Hexagonal CaNi6As4 from first principles

The starting structure is that of CaRh6As4 (P-6m2), with Rh replaced by Ni.

Method
VASP relaxed the atoms and the lattice in PBE, with PBE PAW potentials (Ca_pv, Ni_pv, As), a 520 eV cutoff, Gaussian smearing of 0.1 eV and 5×5×7 k-points along the computed cell's own vectors. The spins are collinear and spin–orbit coupling is left out, so no moment has an orbital part. An atom's moment is the part within a sphere round it, so the atoms' moments needn't add up to the cell's.

Computing times, on virtual CPUs of a shared Intel Xeon server
Method | k-points | Work | Runs | Total CPU time
PBE (VASP) | 5×5×7 | 1 cell of 11 atoms, relaxed | 6 | 4.7 h
A total includes any relaxation, mostly from another method's geometry, and further runs for band edges, spin states, other properties or references, whose cells and meshes can differ.

The PBE formation energy is against the pure elements, each relaxed by the same method, and has no fitted corrections. In a test on known compounds, such values lay typically 0.05 eV per atom from measured enthalpies, and over 0.18 in one case of ten. It doesn't show whether the crystal is stable against other compounds.

Structure
The crystal is hexagonal (P-6m2). Its 11-atom cell in JSON:
{"lattice_angstrom": [[6.8783, 0.0, 0.0], [-3.4391, 5.9568, 0.0], [0.0, 0.0, 3.7522]], "species": ["Ca", "Ni", "Ni", "Ni", "Ni", "Ni", "Ni", "As", "As", "As", "As"], "fractional": [[0.0, 0.0, 0.0], [0.205, 0.795, 0.5], [0.205, 0.4099, 0.5], [0.5391, 0.0782, 0.0], [0.9218, 0.4609, 0.0], [0.5391, 0.4609, 0.0], [0.5901, 0.795, 0.5], [0.813, 0.187, 0.5], [0.3741, 0.187, 0.5], [0.3333, 0.6667, 0.0], [0.813, 0.6259, 0.5]]}

Spin moments in μB, in the same order of atoms:
PBE: 0.00 0.00 0.00 0.00 0.00 0.00 0.00 0.00 0.00 0.00 0.00

Results
Net spin moment of the 11-atom cell: PBE gives 0.00 μB
Formation energy: PBE gives −0.423 eV/atom
Volume: PBE gives 13.98 Å³ per atom

In PBE the state given has no atom with a moment of 0.1 μB or more, and no gap or one of under 0.1 eV. Its spins started with sizes of 1.5 μB on Ni. The crystal was first relaxed from a start with parallel spins, and two other patterns of signs were then tried at that geometry. Both ended with much the same moments as the first. An order that wasn't tried may lie lower. The relaxation kept the symmetry of the atoms and their starting spins. Any distortions of under 0.02 Å were then averaged out.